Relaxed structures: ZrRuAl

One point defect at a time was put into ZrRuAl: Ru-on-Al antisite; Ru vacancy. The perfect cell has 36 atoms. Its lattice was held, and the atoms relaxed.

ZrRuAl (Cmcm), relaxed in PBEsol:
{"group": "Cmcm", "cell": {"a": 4.096, "b": 9.236, "c": 5.335}, "sites": [["Al", "4a", 0, 0, 0], ["Ru", "4c", 0, 0.4084, 0.75], ["Zr", "4c", 0, 0.2867, 0.25]]}

ZrRuAl (Cmcm), relaxed in r2SCAN+D3(BJ)-ATM:
{"group": "Cmcm", "cell": {"a": 4.094, "b": 9.301, "c": 5.356}, "sites": [["Al", "4a", 0, 0, 0], ["Ru", "4c", 0, 0.4091, 0.75], ["Zr", "4c", 0, 0.2864, 0.25]]}

A neutral Ru-on-Al antisite in ZrRuAl (Cmcm), 36-atom cell, relaxed in r2SCAN:
{"group": "C2/m", "cell": {"a": 14.231, "b": 12.308, "c": 9.331, "beta": 130.97}, "sites": [["Al", "2d", 0, 0.5, 0.5], ["Al", "4g", 0, 0.3371, 0], ["Al", "4h", 0, 0.1686, 0.5], ["Al", "4i", 0.2439, 0, 0.2426], ["Al", "8j", 0.2487, 0.1648, 0.7508], ["Ru", "2a", 0, 0, 0], ["Ru", "4i", 0.1233, 0, 0.7044], ["Ru", "4i", 0.1262, 0.5, 0.2202], ["Ru", "8j", 0.1258, 0.3349, 0.7198], ["Ru", "8j", 0.1277, 0.1753, 0.2128], ["Zr", "4i", 0.1201, 0, 0.4002], ["Zr", "4i", 0.1237, 0.5, 0.91], ["Zr", "8j", 0.1253, 0.3311, 0.4115], ["Zr", "8j", 0.1255, 0.1637, 0.9143]]}

A neutral Ru-on-Al antisite in ZrRuAl (Cmcm), 36-atom cell, relaxed in PBEsol:
{"group": "C2/m", "cell": {"a": 14.112, "b": 12.289, "c": 9.236, "beta": 130.88}, "sites": [["Al", "2d", 0, 0.5, 0.5], ["Al", "4g", 0, 0.3368, 0], ["Al", "4h", 0, 0.1687, 0.5], ["Al", "4i", 0.2431, 0, 0.2405], ["Al", "8j", 0.2488, 0.165, 0.7508], ["Ru", "2a", 0, 0, 0], ["Ru", "4i", 0.1232, 0, 0.7058], ["Ru", "4i", 0.1263, 0.5, 0.2208], ["Ru", "8j", 0.1259, 0.3348, 0.7206], ["Ru", "8j", 0.1277, 0.1749, 0.2144], ["Zr", "4i", 0.1197, 0, 0.3991], ["Zr", "4i", 0.1239, 0.5, 0.9109], ["Zr", "8j", 0.125, 0.1637, 0.9138], ["Zr", "8j", 0.1256, 0.3317, 0.4124]]}

A neutral Ru-on-Al antisite in ZrRuAl (Cmcm), 36-atom cell, relaxed in r2SCAN+D3(BJ)-ATM:
{"group": "C2/m", "cell": {"a": 14.187, "b": 12.283, "c": 9.301, "beta": 130.97}, "sites": [["Al", "2d", 0, 0.5, 0.5], ["Al", "4g", 0, 0.3371, 0], ["Al", "4h", 0, 0.1687, 0.5], ["Al", "4i", 0.244, 0, 0.2428], ["Al", "8j", 0.2487, 0.1649, 0.751], ["Ru", "2a", 0, 0, 0], ["Ru", "4i", 0.1234, 0, 0.7046], ["Ru", "4i", 0.1262, 0.5, 0.2204], ["Ru", "8j", 0.1258, 0.3348, 0.72], ["Ru", "8j", 0.1278, 0.1753, 0.2132], ["Zr", "4i", 0.1203, 0, 0.4006], ["Zr", "4i", 0.1237, 0.5, 0.9102], ["Zr", "8j", 0.1254, 0.3312, 0.4117], ["Zr", "8j", 0.1254, 0.1636, 0.9143]]}

A neutral Ru vacancy in ZrRuAl (Cmcm), 36-atom cell, relaxed in r2SCAN:
{"group": "Imm2", "cell": {"a": 10.744, "b": 12.308, "c": 9.331}, "sites": [["Al", "4c", 0.1235, 0.5, 0.6246], ["Al", "4c", 0.1239, 0, 0.1226], ["Al", "8e", 0.1253, 0.3343, 0.1288], ["Al", "8e", 0.1254, 0.1664, 0.6252], ["Ru", "2a", 0, 0, 0.5295], ["Ru", "4c", 0.2455, 0, 0.7173], ["Ru", "4d", 0, 0.1705, 0.0331], ["Ru", "4d", 0, 0.3315, 0.5366], ["Ru", "8e", 0.2499, 0.3357, 0.718], ["Zr", "2a", 0, 0, 0.8397], ["Zr", "2b", 0, 0.5, 0.3318], ["Zr", "4c", 0.2429, 0, 0.414], ["Zr", "4d", 0, 0.1681, 0.3376], ["Zr", "4d", 0, 0.3314, 0.8279], ["Zr", "8e", 0.2485, 0.1689, 0.9126]]}

A neutral Ru vacancy in ZrRuAl (Cmcm), 36-atom cell, relaxed in PBEsol:
{"group": "Imm2", "cell": {"a": 10.67, "b": 12.289, "c": 9.236}, "sites": [["Al", "4c", 0.1238, 0.5, 0.6244], ["Al", "4c", 0.1241, 0, 0.1234], ["Al", "8e", 0.125, 0.3354, 0.1277], ["Al", "8e", 0.1252, 0.1667, 0.6251], ["Ru", "2a", 0, 0, 0.5298], ["Ru", "4c", 0.2445, 0, 0.7192], ["Ru", "4d", 0, 0.1703, 0.033], ["Ru", "4d", 0, 0.3321, 0.5348], ["Ru", "8e", 0.2499, 0.1649, 0.2183], ["Zr", "2a", 0, 0, 0.8397], ["Zr", "2b", 0, 0.5, 0.331], ["Zr", "4c", 0.2441, 0, 0.4147], ["Zr", "4d", 0, 0.1679, 0.3371], ["Zr", "4d", 0, 0.3316, 0.8288], ["Zr", "8e", 0.2486, 0.1689, 0.9128]]}

A neutral Ru vacancy in ZrRuAl (Cmcm), 36-atom cell, relaxed in r2SCAN+D3(BJ)-ATM:
{"group": "Imm2", "cell": {"a": 10.712, "b": 12.283, "c": 9.301}, "sites": [["Al", "4c", 0.1235, 0.5, 0.6242], ["Al", "4c", 0.1239, 0, 0.1228], ["Al", "8e", 0.1252, 0.3345, 0.1286], ["Al", "8e", 0.1253, 0.1665, 0.6253], ["Ru", "2a", 0, 0, 0.5296], ["Ru", "4c", 0.2454, 0, 0.7176], ["Ru", "4d", 0, 0.1704, 0.033], ["Ru", "4d", 0, 0.3315, 0.5363], ["Ru", "8e", 0.25, 0.3356, 0.718], ["Zr", "2a", 0, 0, 0.8397], ["Zr", "2b", 0, 0.5, 0.3311], ["Zr", "4c", 0.2435, 0, 0.4142], ["Zr", "4d", 0, 0.1681, 0.3375], ["Zr", "4d", 0, 0.332, 0.8283], ["Zr", "8e", 0.2485, 0.1689, 0.9127]]}
